Monoclinic Ti2FeSeS2 from first principles

The starting structure is that of TiS (P-6m2), with 1/3 of the Ti replaced by Fe and 1/3 of the S replaced by Se in one ordered arrangement.

PBEsol: plane-wave DFT (GPAW), gave the structure
PET-OMat-S: machine-learned potential, relaxed for itself
r2SCAN: meta-GGA DFT (VASP), at the PBEsol geometry

Computing times, on virtual CPUs of a shared server
Method | k-points | One run
PBEsol (GPAW) | 6×6×6 | 6.2 min on 8 CPUs
r2SCAN (VASP) | 6×6×6 | not given
PET-OMat-S | n/a | under 1 s on 1 CPU
One run is the wall time to compute the 12-atom cell from scratch, at fixed geometry with those k-points, plus any analysis of its bands, orbitals and charges, which differs between methods.

The density of states is a broadened average over interpolated bands, and can be 20% or more from the value at the Fermi level itself. The formation energy's elemental references include the S8 molecule. Bulk Ti2FeSeS2 was computed with one antiparallel order, which can lower its symmetry. At its relaxed geometry under PBEsol, the parallel order ends about 85 meV per magnetic atom higher, and no other order was tried.

{"space_group": "C2 (No. 5)", "abc_angstrom": [7.231, 5.641, 4.54], "angles": [90, 106.63, 90], "sites": [["S", "4c", 0.1713, 0.3365, 0.3331], ["Ti", "4c", 0.1568, 0.1767, 0.8231], ["Fe", "2b", 0, 0.646, 0.5], ["Se", "2a", 0, 0.8276, 0]]}

Method | Formation energy (eV/atom) | Volume per atom (Å³) | Bulk modulus (GPa) | Density of states within 0.4 eV of E_F (states/eV per atom)
PBEsol | −1.010 | 14.79 | n/a | 0.72
PET-OMat-S | −0.894 | 15.64 | 95 | n/a
r2SCAN | n/a | n/a | n/a | 0.56

It has no band gap in PBEsol, and the states at the Fermi level are mainly Ti d and Fe d.

At 0 K, PET-OMat-S finds no imaginary vibration in a supercell of 48 atoms.